Computed properties of SrYNO (P4/mmm)

SrYNO was modelled from CaYNO (P4/mmm) by replacing Ca by Sr.

Method
VASP relaxed the cell in HSE06, with PBE PAW potentials (N, O, Sr_sv, Y_sv), a 520 eV cutoff, Gaussian smearing of 0.1 eV, 25% exact exchange screened at 0.2 1/Å, and energies, forces and stresses corrected to twice the k-points along each axis by r2SCAN's change. A copy was also relaxed with r2SCAN (VASP) and the machine-learned potential MACE-MPA-0.

Computing times, on virtual CPUs of a shared Intel Xeon server
Method | k-points | One run
HSE06 (VASP) | 7×7×5 | 9 min on 16 CPUs
r2SCAN (VASP) | 11×11×7 | 90 s on 1 CPU
SCAN (VASP) | 11×11×7 | 2.3 min on 1 CPU
TM (VASP) | 11×11×7 | 53 s on 2 CPUs
HSE12s (VASP) | 6×6×4 | 6.7 min on 12 CPUs
MACE-MPA-0 | n/a | under 1 s on 1 CPU
One run is the wall time to compute the 4-atom cell from scratch, at fixed geometry with those k-points, plus any analysis of its bands, orbitals and charges, which differs between methods. Semilocal runs correct the energies, forces and stresses of HSE06 (VASP) for a coarse k-mesh, and a single run's time leaves them out.

A machine-learned potential finds that this structure, once disturbed, distorts and gains at least 29 meV per atom.

Structure
The crystal is tetragonal (P4/mmm). Its primitive cell in extended XYZ format, in Å:
4
Lattice="3.5052 0 0 0 3.5052 0 0 0 5.1374" pbc="T T T"
N 0 0 2.569
O 1.753 1.753 0
Sr 0 0 0
Y 1.753 1.753 2.569

Sr has 2 N at 2.57 and 4 O at 2.48 Å; Y has 4 N at 2.48 and 2 O at 2.57 Å.

Properties
Property | HSE06 | r2SCAN | MACE-MPA-0
Band gap (eV) | 1.56 | 0.97 | n/a
Formation energy (eV/atom) | −2.181 | −2.364 | −2.137
Volume per atom (Å³) | 15.78 | 15.90 | 16.14
Bulk modulus (GPa) | n/a | n/a | 110
Harmonic-mean electron mass (m_e) | n/a | 0.284 | n/a
Harmonic-mean hole mass (m_e) | n/a | 0.37 | n/a

In HSE06 the conduction edge is mainly Y d. Local-orbital LDA in the program SIESTA disagrees on the band gap, giving 0.33 eV. PBEsol in the program Quantum ESPRESSO disagrees on the band gap, giving 0.47 eV.

Stability
At 0 K, PBEsol in the program Quantum ESPRESSO finds it unstable, with imaginary vibration at the zone centre (down to 182i cm⁻¹).